Computed properties of KO2F2 (C2/m)

This crystal was modelled from RbO2F2 (C2/m) by replacing Rb by K.

PBEsol: plane-wave DFT (our DFT code), gave the structure
HSE06: hybrid DFT (our DFT code), relaxed for itself

Computing times, on virtual CPUs of a shared AMD EPYC server
Method | k-points | One run
PBEsol (our DFT code) | 9×9×5 | 16 s on 1 CPU
HSE06 (our DFT code) | 7×7×4 | 34 s on 2 CPUs
One run is the wall time to compute the 5-atom cell from scratch, at fixed geometry with those k-points, plus any analysis of its bands, orbitals and charges, which differs between methods.

HSE06 tends to make a metal's bands too wide and its moments too large, so a GGA is often nearer to measurement. The density of states is a broadened average over interpolated bands, and can be 20% or more from the value at the Fermi level itself.

data_KO2F2
_symmetry_space_group_name_H-M 'C2/m'
_symmetry_Int_Tables_number 12
_cell_length_a 6.151
_cell_length_b 4.181
_cell_length_c 6.728
_cell_angle_alpha 90
_cell_angle_beta 94.57
_cell_angle_gamma 90
loop_
_atom_site_label
_atom_site_fract_x
_atom_site_fract_y
_atom_site_fract_z
O1 0.4072 0 0.5142
F1 0.6586 0 0.201
K1 0 0 0

Method | Formation energy (eV/atom) | Volume per atom (Å³) | Density of states at E_F (states/eV per atom) | Highest phonon at Γ (cm⁻¹)
PBEsol | −1.107 | 17.25 | 0.64 | 1613
HSE06 | −0.810 | 17.02 | n/a | 1795

It has no band gap in PBEsol, and the states at the Fermi level are mainly O p. It has none in HSE06 either. Local-orbital AM05 in the program SIESTA disagrees on the volume per atom, giving 19.13 Å³. r2SCAN in our DFT code has no result, as it relaxes the parent to another structure. MS0 in the program VASP has no result, as its relaxation didn't settle in 14 steps.

At 0 K, PBEsol finds almost no stiffness against one strain.